Relaxed structures: KHgSb

In KHgSb, every K atom was replaced by Na or Cs. Each began in the structure of KHgSb, and the atoms and the lattice relaxed within its symmetry.

KHgSb (P63/mmc), relaxed in PBEsol (Quantum ESPRESSO) (doubtful):
{"group": "P6_3/mmc", "cell": {"a": 4.802, "c": 10.074}, "sites": [["Hg", "2d", "1/3", "2/3", 0.75], ["K", "2a", 0, 0, 0], ["Sb", "2c", "1/3", "2/3", 0.25]]}
